Relaxed structures: SrCa2N2

In SrCa2N2, every Ca atom was replaced by Cd or Pb. Each began in the structure of SrCa2N2, and the atoms and the lattice relaxed within its symmetry.

SrCa2N2 (P-3m1), relaxed in PBEsol (VASP):
{"group": "P-3m1", "cell": {"a": 3.943, "c": 6.743}, "sites": [["Ca", "2d", "1/3", "2/3", 0.3511], ["N", "2d", "1/3", "2/3", 0.7458], ["Sr", "1a", 0, 0, 0]]}

SrCa2N2 (P-3m1), relaxed in vdW-DF3-opt2 (Quantum ESPRESSO):
{"group": "P-3m1", "cell": {"a": 3.956, "c": 6.745}, "sites": [["Ca", "2d", "1/3", "2/3", 0.3514], ["N", "2d", "1/3", "2/3", 0.7456], ["Sr", "1a", 0, 0, 0]]}

SrCa2N2 (P-3m1), relaxed in LAK (VASP):
{"group": "P-3m1", "cell": {"a": 4.007, "c": 6.809}, "sites": [["Ca", "2d", "1/3", "2/3", 0.3523], ["N", "2d", "1/3", "2/3", 0.7436], ["Sr", "1a", 0, 0, 0]]}

SrCa2N2 (P-3m1), relaxed in HSE06 (VASP):
{"group": "P-3m1", "cell": {"a": 3.972, "c": 6.793}, "sites": [["Ca", "2d", "1/3", "2/3", 0.3503], ["N", "2d", "1/3", "2/3", 0.7448], ["Sr", "1a", 0, 0, 0]]}

SrCa2N2 (P-3m1), relaxed in HSEsol (VASP):
{"group": "P-3m1", "cell": {"a": 3.945, "c": 6.687}, "sites": [["Ca", "2d", "1/3", "2/3", 0.3508], ["N", "2d", "1/3", "2/3", 0.7448], ["Sr", "1a", 0, 0, 0]]}

SrCa2N2 (P-3m1), relaxed in WC (SIESTA):
{"group": "P-3m1", "cell": {"a": 3.925, "c": 6.798}, "sites": [["Ca", "2d", "1/3", "2/3", 0.3507], ["N", "2d", "1/3", "2/3", 0.7472], ["Sr", "1a", 0, 0, 0]]}

SrCd2N2 (P-3m1), relaxed in r2SCAN (VASP):
{"group": "P-3m1", "cell": {"a": 3.807, "c": 6.639}, "sites": [["Cd", "2d", "1/3", "2/3", 0.3577], ["N", "2d", "1/3", "2/3", 0.7557], ["Sr", "1a", 0, 0, 0]]}

SrCd2N2 (P-3m1), relaxed in PBEsol (VASP):
{"group": "P-3m1", "cell": {"a": 3.777, "c": 6.588}, "sites": [["Cd", "2d", "1/3", "2/3", 0.3572], ["N", "2d", "1/3", "2/3", 0.7572], ["Sr", "1a", 0, 0, 0]]}

SrCd2N2 (P-3m1), relaxed in vdW-DF3-opt2 (Quantum ESPRESSO):
{"group": "P-3m1", "cell": {"a": 3.795, "c": 6.643}, "sites": [["Cd", "2d", "1/3", "2/3", 0.3564], ["N", "2d", "1/3", "2/3", 0.7606], ["Sr", "1a", 0, 0, 0]]}

SrCd2N2 (P-3m1), relaxed in LAK (VASP):
{"group": "P-3m1", "cell": {"a": 3.86, "c": 6.737}, "sites": [["Cd", "2d", "1/3", "2/3", 0.3563], ["N", "2d", "1/3", "2/3", 0.7576], ["Sr", "1a", 0, 0, 0]]}

SrCd2N2 (P-3m1), relaxed in HSE06 (VASP):
{"group": "P-3m1", "cell": {"a": 3.796, "c": 6.64}, "sites": [["Cd", "2d", "1/3", "2/3", 0.3563], ["N", "2d", "1/3", "2/3", 0.7544], ["Sr", "1a", 0, 0, 0]]}

SrCd2N2 (P-3m1), relaxed in HSEsol (VASP):
{"group": "P-3m1", "cell": {"a": 3.761, "c": 6.551}, "sites": [["Cd", "2d", "1/3", "2/3", 0.3568], ["N", "2d", "1/3", "2/3", 0.754], ["Sr", "1a", 0, 0, 0]]}

SrCd2N2 (P-3m1), relaxed in WC (SIESTA):
{"group": "P-3m1", "cell": {"a": 3.774, "c": 6.545}, "sites": [["Cd", "2d", "1/3", "2/3", 0.3583], ["N", "2d", "1/3", "2/3", 0.7568], ["Sr", "1a", 0, 0, 0]]}

SrPb2N2 (P-3m1), relaxed in r2SCAN (VASP):
{"group": "P-3m1", "cell": {"a": 3.579, "c": 9.51}, "sites": [["N", "2d", "1/3", "2/3", 0.8282], ["Pb", "2d", "1/3", "2/3", 0.3053], ["Sr", "1a", 0, 0, 0]]}

SrPb2N2 (P-3m1), relaxed in PBEsol (VASP):
{"group": "P-3m1", "cell": {"a": 3.558, "c": 9.177}, "sites": [["N", "2d", "1/3", "2/3", 0.8245], ["Pb", "2d", "1/3", "2/3", 0.314], ["Sr", "1a", 0, 0, 0]]}

SrPb2N2 (P-3m1), relaxed in LAK (VASP):
{"group": "P-3m1", "cell": {"a": 3.631, "c": 9.755}, "sites": [["N", "2d", "1/3", "2/3", 0.8311], ["Pb", "2d", "1/3", "2/3", 0.2999], ["Sr", "1a", 0, 0, 0]]}

SrPb2N2 (P-3m1), relaxed in HSE06 (VASP):
{"group": "P-3m1", "cell": {"a": 3.56, "c": 9.581}, "sites": [["N", "2d", "1/3", "2/3", 0.8283], ["Pb", "2d", "1/3", "2/3", 0.3027], ["Sr", "1a", 0, 0, 0]]}

SrPb2N2 (P-3m1), relaxed in HSEsol (VASP):
{"group": "P-3m1", "cell": {"a": 3.524, "c": 9.315}, "sites": [["N", "2d", "1/3", "2/3", 0.825], ["Pb", "2d", "1/3", "2/3", 0.3091], ["Sr", "1a", 0, 0, 0]]}

SrPb2N2 (P-3m1), relaxed in WC (SIESTA):
{"group": "P-3m1", "cell": {"a": 3.583, "c": 9.097}, "sites": [["N", "2d", "1/3", "2/3", 0.8249], ["Pb", "2d", "1/3", "2/3", 0.3171], ["Sr", "1a", 0, 0, 0]]}

SrPb2N2 (P-3m1), held on the lattice of SrCa2N2, relaxed in r2SCAN (VASP):
{"group": "P-3m1", "cell": {"a": 3.984, "c": 6.757}, "sites": [["N", "2d", "1/3", "2/3", 0.8189], ["Pb", "2d", "1/3", "2/3", 0.3347], ["Sr", "1a", 0, 0, 0]]}

SrPb2N2 (P-3m1), held on the lattice of SrCa2N2, relaxed in PBEsol (VASP):
{"group": "P-3m1", "cell": {"a": 3.943, "c": 6.743}, "sites": [["N", "2d", "1/3", "2/3", 0.8204], ["Pb", "2d", "1/3", "2/3", 0.3354], ["Sr", "1a", 0, 0, 0]]}

SrPb2N2 (P-3m1), held on the lattice of SrCa2N2, relaxed in LAK (VASP):
{"group": "P-3m1", "cell": {"a": 4.006, "c": 6.811}, "sites": [["N", "2d", "1/3", "2/3", 0.8192], ["Pb", "2d", "1/3", "2/3", 0.3323], ["Sr", "1a", 0, 0, 0]]}

SrPb2N2 (P-3m1), held on the lattice of SrCa2N2, relaxed in HSE06 (VASP):
{"group": "P-3m1", "cell": {"a": 3.972, "c": 6.793}, "sites": [["N", "2d", "1/3", "2/3", 0.8171], ["Pb", "2d", "1/3", "2/3", 0.3337], ["Sr", "1a", 0, 0, 0]]}

SrPb2N2 (P-3m1), held on the lattice of SrCa2N2, relaxed in HSEsol (VASP):
{"group": "P-3m1", "cell": {"a": 3.946, "c": 6.687}, "sites": [["N", "2d", "1/3", "2/3", 0.8188], ["Pb", "2d", "1/3", "2/3", 0.3332], ["Sr", "1a", 0, 0, 0]]}

SrPb2N2 (P-3m1), held on the lattice of SrCa2N2, relaxed in WC (SIESTA):
{"group": "P-3m1", "cell": {"a": 3.925, "c": 6.802}, "sites": [["N", "2d", "1/3", "2/3", 0.8229], ["Pb", "2d", "1/3", "2/3", 0.3362], ["Sr", "1a", 0, 0, 0]]}
